Relaxed structures: TaMoN

In TaMoN, one Ta atom in 8 was replaced by Ca, Mn or Sn. All runs used one cell of 24 atoms, in which the atoms and the lattice relaxed.

TaMoN (P4/nmm), relaxed in r2SCAN+rVV10:
{"group": "P4/nmm", "origin": 2, "cell": {"a": 3.071, "c": 7.795}, "sites": [["Mo", "2c", 0.25, 0.25, 0.597], ["N", "2c", 0.25, 0.25, 0.8771], ["Ta", "2c", 0.25, 0.25, 0.1664]]}

Ca substituting for Ta in TaMoN (P4/nmm), 1 in 8, relaxed in r2SCAN:
{"group": "I4mm", "cell": {"a": 6.204, "c": 15.628}, "sites": [["Ca", "2a", 0, 0, 0.0753], ["Mo", "2a", 0, 0, 0.2977], ["Mo", "2a", 0, 0, 0.7945], ["Mo", "4b", 0, 0.5, 0.2983], ["Mo", "8c", 0.2488, 0.2488, 0.7036], ["N", "2a", 0, 0, 0.4373], ["N", "2a", 0, 0, 0.9297], ["N", "4b", 0, 0.5, 0.4388], ["N", "8c", 0.2376, 0.2376, 0.5617], ["Ta", "2a", 0, 0, 0.5851], ["Ta", "4b", 0, 0.5, 0.0861], ["Ta", "8c", 0.2495, 0.2495, 0.4182]]}

Ca substituting for Ta in TaMoN (P4/nmm), 1 in 8, relaxed in PBEsol:
{"group": "I4mm", "cell": {"a": 6.178, "c": 15.492}, "sites": [["Ca", "2a", 0, 0, 0.0753], ["Mo", "2a", 0, 0, 0.2978], ["Mo", "2a", 0, 0, 0.7944], ["Mo", "4b", 0, 0.5, 0.2981], ["Mo", "8c", 0.249, 0.249, 0.7034], ["N", "2a", 0, 0, 0.4373], ["N", "2a", 0, 0, 0.9295], ["N", "4b", 0, 0.5, 0.4382], ["N", "8c", 0.2387, 0.2387, 0.5623], ["Ta", "2a", 0, 0, 0.5845], ["Ta", "4b", 0, 0.5, 0.0846], ["Ta", "8c", 0.2498, 0.2498, 0.4191]]}

Ca substituting for Ta in TaMoN (P4/nmm), 1 in 8, relaxed in r2SCAN+rVV10:
{"group": "I4mm", "cell": {"a": 6.192, "c": 15.586}, "sites": [["Ca", "2a", 0, 0, 0.0755], ["Mo", "2a", 0, 0, 0.2977], ["Mo", "2a", 0, 0, 0.7945], ["Mo", "4b", 0, 0.5, 0.2982], ["Mo", "8c", 0.2489, 0.2489, 0.7036], ["N", "2a", 0, 0, 0.4375], ["N", "2a", 0, 0, 0.9299], ["N", "4b", 0, 0.5, 0.4389], ["N", "8c", 0.2379, 0.2379, 0.5616], ["Ta", "2a", 0, 0, 0.585], ["Ta", "4b", 0, 0.5, 0.0859], ["Ta", "8c", 0.2496, 0.2496, 0.4182]]}

Ca substituting for Ta in TaMoN (P4/nmm), 1 in 8, relaxed in HSE06:
{"group": "I4mm", "cell": {"a": 6.182, "c": 15.552}, "sites": [["Ca", "2a", 0, 0, 0.0752], ["Mo", "2a", 0, 0, 0.2976], ["Mo", "2a", 0, 0, 0.7942], ["Mo", "4b", 0, 0.5, 0.298], ["Mo", "8c", 0.2488, 0.2488, 0.7039], ["N", "2a", 0, 0, 0.4371], ["N", "2a", 0, 0, 0.9294], ["N", "4b", 0, 0.5, 0.4384], ["N", "8c", 0.2377, 0.2377, 0.5619], ["Ta", "2a", 0, 0, 0.5851], ["Ta", "4b", 0, 0.5, 0.0862], ["Ta", "8c", 0.2495, 0.2495, 0.4183]]}

Mn substituting for Ta in TaMoN (P4/nmm), 1 in 8, spin-polarized, relaxed in r2SCAN:
{"group": "I4mm", "cell": {"a": 6.166, "c": 15.549}, "sites": [["Mn", "2a", 0, 0, 0.0885], ["Mo", "2a", 0, 0, 0.2971], ["Mo", "2a", 0, 0, 0.7954], ["Mo", "4b", 0, 0.5, 0.2973], ["Mo", "8c", 0.2498, 0.2498, 0.2018], ["N", "2a", 0, 0, 0.4369], ["N", "2a", 0, 0, 0.9354], ["N", "4b", 0, 0.5, 0.4381], ["N", "8c", 0.2431, 0.2431, 0.561], ["Ta", "2a", 0, 0, 0.5844], ["Ta", "4b", 0, 0.5, 0.0835], ["Ta", "8c", 0.2476, 0.2476, 0.9183]]}

Mn substituting for Ta in TaMoN (P4/nmm), 1 in 8, spin-polarized, relaxed in PBEsol:
{"group": "I4mm", "cell": {"a": 6.129, "c": 15.44}, "sites": [["Mn", "2a", 0, 0, 0.0921], ["Mo", "2a", 0, 0, 0.2979], ["Mo", "2a", 0, 0, 0.7953], ["Mo", "4b", 0, 0.5, 0.2972], ["Mo", "8c", 0.249, 0.249, 0.201], ["N", "2a", 0, 0, 0.4373], ["N", "2a", 0, 0, 0.9348], ["N", "4b", 0, 0.5, 0.4371], ["N", "8c", 0.2467, 0.2467, 0.5619], ["Ta", "2a", 0, 0, 0.5834], ["Ta", "4b", 0, 0.5, 0.0812], ["Ta", "8c", 0.2473, 0.2473, 0.9192]]}

Mn substituting for Ta in TaMoN (P4/nmm), 1 in 8, spin-polarized, relaxed in r2SCAN+rVV10:
{"group": "I4mm", "cell": {"a": 6.153, "c": 15.511}, "sites": [["Mn", "2a", 0, 0, 0.0884], ["Mo", "2a", 0, 0, 0.2972], ["Mo", "2a", 0, 0, 0.7955], ["Mo", "4b", 0, 0.5, 0.2974], ["Mo", "8c", 0.2498, 0.2498, 0.2017], ["N", "2a", 0, 0, 0.4371], ["N", "2a", 0, 0, 0.9356], ["N", "4b", 0, 0.5, 0.4382], ["N", "8c", 0.2435, 0.2435, 0.5609], ["Ta", "2a", 0, 0, 0.5843], ["Ta", "4b", 0, 0.5, 0.0834], ["Ta", "8c", 0.2476, 0.2476, 0.9183]]}

Mn substituting for Ta in TaMoN (P4/nmm), 1 in 8, spin-polarized, relaxed in HSE06:
{"group": "I4mm", "cell": {"a": 6.152, "c": 15.472}, "sites": [["Mn", "2a", 0, 0, 0.0853], ["Mo", "2a", 0, 0, 0.2966], ["Mo", "2a", 0, 0, 0.7953], ["Mo", "4b", 0, 0.5, 0.2973], ["Mo", "8c", 0.2497, 0.2497, 0.7023], ["N", "2a", 0, 0, 0.4364], ["N", "2a", 0, 0, 0.9349], ["N", "4b", 0, 0.5, 0.438], ["N", "8c", 0.2419, 0.2419, 0.5611], ["Ta", "2a", 0, 0, 0.5843], ["Ta", "4b", 0, 0.5, 0.0844], ["Ta", "8c", 0.2479, 0.2479, 0.9185]]}

Sn substituting for Ta in TaMoN (P4/nmm), 1 in 8, relaxed in r2SCAN:
{"group": "I4mm", "cell": {"a": 6.202, "c": 15.59}, "sites": [["Mo", "2a", 0, 0, 0.2984], ["Mo", "2a", 0, 0, 0.7981], ["Mo", "4b", 0, 0.5, 0.298], ["Mo", "8c", 0.2469, 0.2469, 0.702], ["N", "2a", 0, 0, 0.4347], ["N", "2a", 0, 0, 0.9426], ["N", "4b", 0, 0.5, 0.4378], ["N", "8c", 0.2393, 0.2393, 0.5582], ["Sn", "2a", 0, 0, 0.0968], ["Ta", "2a", 0, 0, 0.5836], ["Ta", "4b", 0, 0.5, 0.0822], ["Ta", "8c", 0.2485, 0.2485, 0.9172]]}

Sn substituting for Ta in TaMoN (P4/nmm), 1 in 8, relaxed in PBEsol:
{"group": "I4mm", "cell": {"a": 6.181, "c": 15.469}, "sites": [["Mo", "2a", 0, 0, 0.2986], ["Mo", "2a", 0, 0, 0.7978], ["Mo", "4b", 0, 0.5, 0.2978], ["Mo", "8c", 0.2465, 0.2465, 0.7021], ["N", "2a", 0, 0, 0.4346], ["N", "2a", 0, 0, 0.9411], ["N", "4b", 0, 0.5, 0.4369], ["N", "8c", 0.2395, 0.2395, 0.5588], ["Sn", "2a", 0, 0, 0.0984], ["Ta", "2a", 0, 0, 0.5828], ["Ta", "4b", 0, 0.5, 0.0807], ["Ta", "8c", 0.2484, 0.2484, 0.9181]]}

Sn substituting for Ta in TaMoN (P4/nmm), 1 in 8, relaxed in r2SCAN+rVV10:
{"group": "I4mm", "cell": {"a": 6.189, "c": 15.551}, "sites": [["Mo", "2a", 0, 0, 0.2983], ["Mo", "2a", 0, 0, 0.7982], ["Mo", "4b", 0, 0.5, 0.2981], ["Mo", "8c", 0.2469, 0.2469, 0.702], ["N", "2a", 0, 0, 0.4349], ["N", "2a", 0, 0, 0.9429], ["N", "4b", 0, 0.5, 0.4379], ["N", "8c", 0.2397, 0.2397, 0.5582], ["Sn", "2a", 0, 0, 0.0964], ["Ta", "2a", 0, 0, 0.5835], ["Ta", "4b", 0, 0.5, 0.0822], ["Ta", "8c", 0.2486, 0.2486, 0.9172]]}

Sn substituting for Ta in TaMoN (P4/nmm), 1 in 8, relaxed in HSE06:
{"group": "I4mm", "cell": {"a": 6.177, "c": 15.507}, "sites": [["Mo", "2a", 0, 0, 0.2979], ["Mo", "2a", 0, 0, 0.7981], ["Mo", "4b", 0, 0.5, 0.2978], ["Mo", "8c", 0.2467, 0.2467, 0.7021], ["N", "2a", 0, 0, 0.4345], ["N", "2a", 0, 0, 0.9423], ["N", "4b", 0, 0.5, 0.4375], ["N", "8c", 0.2402, 0.2402, 0.5586], ["Sn", "2a", 0, 0, 0.0968], ["Ta", "2a", 0, 0, 0.5836], ["Ta", "4b", 0, 0.5, 0.0821], ["Ta", "8c", 0.2489, 0.2489, 0.9172]]}
